Relaxed structures: Cd2AsBr

In Cd2AsBr, one Cd atom in 14 (3-fold site) was replaced by Cu, Ga or In. All runs used one cell of 28 atoms, in which the atoms and the lattice relaxed.

Cu substituting for Cd (3-fold site) in Cd2AsBr (R3m), 1 in 14, spin-polarized, relaxed in LDA (VASP):
{"group": "R3", "cell": {"a": 11.418, "c": 21.07}, "sites": [["As", "3a", 0, 0, 0.3651], ["As", "9b", 0.0406, 0.8246, 0.0291], ["As", "9b", 0.1433, 0.4248, 0.3659], ["Br", "3a", 0, 0, 0.8813], ["Br", "9b", 0.0443, 0.8063, 0.5438], ["Br", "9b", 0.1412, 0.4269, 0.8784], ["Cd", "3a", 0, 0, 0.4845], ["Cd", "9b", 0.0467, 0.8135, 0.1483], ["Cd", "9b", 0.0522, 0.8084, 0.6888], ["Cd", "9b", 0.1465, 0.4218, 0.0232], ["Cd", "9b", 0.1472, 0.4332, 0.4852], ["Cu", "3a", 0, 0, 0.0314]]}

Ga substituting for Cd (3-fold site) in Cd2AsBr (R3m), 1 in 14, relaxed in LDA (VASP):
{"group": "R3", "cell": {"a": 11.53, "c": 20.99}, "sites": [["As", "3a", 0, 0, 0.3628], ["As", "9b", 0.042, 0.8178, 0.0317], ["As", "9b", 0.1504, 0.4222, 0.3663], ["Br", "3a", 0, 0, 0.8849], ["Br", "9b", 0.0428, 0.808, 0.5432], ["Br", "9b", 0.1393, 0.4246, 0.8781], ["Cd", "3a", 0, 0, 0.4824], ["Cd", "9b", 0.0465, 0.8132, 0.1529], ["Cd", "9b", 0.0622, 0.8198, 0.6866], ["Cd", "9b", 0.1436, 0.4242, 0.0209], ["Cd", "9b", 0.1472, 0.4317, 0.4859], ["Ga", "3a", 0, 0, 0.0231]]}

In substituting for Cd (3-fold site) in Cd2AsBr (R3m), 1 in 14, relaxed in LDA (VASP):
{"group": "R3", "cell": {"a": 11.645, "c": 20.971}, "sites": [["As", "3a", 0, 0, 0.6366], ["As", "9b", 0.0541, 0.2405, 0.3014], ["As", "9b", 0.1419, 0.7138, 0.6331], ["Br", "3a", 0, 0, 0.1205], ["Br", "9b", 0.0473, 0.2403, 0.7891], ["Br", "9b", 0.1453, 0.7154, 0.1233], ["Cd", "3a", 0, 0, 0.5167], ["Cd", "9b", 0.0465, 0.2378, 0.6458], ["Cd", "9b", 0.048, 0.24, 0.1818], ["Cd", "9b", 0.1425, 0.7132, 0.512], ["Cd", "9b", 0.1493, 0.7211, 0.9791], ["In", "3a", 0, 0, 0.9789]]}
